Trigonal Nb5C2N3 from first principles

The starting structure is that of NbN (Fm-3m), with 2/5 of the N replaced by C in one ordered arrangement.

The geometry is from PBE (VASP, 520 eV cutoff) under symmetry constraints. Values from the machine-learned potential PET-OMat-S follow a separate relaxation.

Computing times, on virtual CPUs of a shared server
Method | k-points | One run
PBE (VASP) | 12×12×12 | 2.2 min on 12 CPUs
r2SCAN (VASP) | 12×12×12 | 9.1 min on 8 CPUs
PET-OMat-S | n/a | under 1 s on 1 CPU
One run is the wall time to compute the 10-atom cell from scratch, at fixed geometry with those k-points, plus any analysis of its bands, orbitals and charges, which differs between methods.

A machine-learned potential finds that this structure, once disturbed, distorts and gains at least 25 meV per atom. The density of states is a broadened average over interpolated bands, and can be 20% or more from the value at the Fermi level itself. The formation energy's elemental references include diamond-cubic C.

Property | PBE | PET-OMat-S
Formation energy (eV/atom) | −0.855 | −0.765
Volume per atom (Å³) | 10.99 | 11.24
Bulk modulus (GPa) | n/a | 278
Density of states at E_F (states/eV per atom) | 0.45 | n/a

It has no band gap in PBE, and the states at the Fermi level are mainly Nb d.

At 0 K, PET-OMat-S finds it unstable, with imaginary vibration in a supercell of 40 atoms (down to 207i cm⁻¹).

The crystal is trigonal (R-3m). Its primitive cell in extended XYZ format, in Å:
10
Lattice="-1.574 2.7262 0 1.574 2.7262 0 -1.574 -0.9087 -12.8033" pbc="T T T"
C -1.574 2.726 -7.707
C 0 1.817 -5.096
N 0 3.635 -2.505
N 0 0 0
N -1.574 0.909 -10.298
Nb 0 1.817 -1.24
Nb -1.574 2.726 -11.563
Nb 0 1.817 -8.958
Nb -1.574 0.909 -6.402
Nb -1.574 2.726 -3.845